Trigonal Ba2PtSi from first principles

The starting structure is a calculated one from the Alexandria database (agm005676873).

Method
Structure relaxed by r2SCAN in our DFT code. Also run on that structure: the hybrid HSE06 (our DFT code). Relaxed separately: PBEsol (our DFT code) and the machine-learned potential SevenNet-0.

Computing times, on virtual CPUs of a shared AMD EPYC server
Method | k-points | One run
r2SCAN (our DFT code) | 10×10×10 | 1.8 min on 1 CPU
r2SCAN (VASP) | 10×10×10 | not given
PBEsol (our DFT code) | 10×10×10 | 59 s on 1 CPU
r2SCAN-L (VASP) | 10×10×10 | not given
r2SCAN+SOC (our DFT code) | 10×10×10 | 2.2 min on 2 CPUs
HSE06 (our DFT code) | 10×10×10 | 83 s on 12 CPUs
SevenNet-0 | n/a | under 1 s on 1 CPU
One run is the wall time to compute the 4-atom cell from scratch, at fixed geometry with those k-points, plus any analysis of its bands, orbitals and charges, which differs between methods.

The Fermi velocity is from interpolated bands, which at times puts it 10 to 20% too low. HSE06 tends to make a metal's bands too wide and its moments too large, so a GGA is often nearer to measurement. The density of states is a broadened average over interpolated bands, and can be 20% or more from the value at the Fermi level itself.

Properties
Property | r2SCAN | HSE06 | PBEsol | SevenNet-0
Formation energy (eV/atom) | −0.758 | n/a | −0.704 | −0.829
Volume per atom (Å³) | 37.28 | n/a | 35.51 | 36.97
Density of states at E_F (states/eV per atom) | 0.71 | 0.50 | 0.75 | n/a
Highest phonon at Γ (cm⁻¹) | n/a | n/a | 277 | 257
Mean Fermi velocity (10⁵ m/s) | 2.9 | 3.5 | 2.8 | n/a

It has no band gap in r2SCAN. It has none in HSE06 either.

Stability
At 0 K, PBEsol finds no imaginary vibration at the zone centre, though SevenNet-0 finds almost no stiffness against one strain.

Structure
data_Ba2PtSi
_symmetry_space_group_name_H-M 'R3m'
_symmetry_Int_Tables_number 160
_cell_length_a 4.364
_cell_length_b 4.364
_cell_length_c 27.129
_cell_angle_alpha 90
_cell_angle_beta 90
_cell_angle_gamma 120
loop_
_atom_site_label
_atom_site_fract_x
_atom_site_fract_y
_atom_site_fract_z
Si1 0 0 0.7542
Ba1 0 0 0.0076
Ba2 0 0 0.1674
Pt1 0 0 0.4208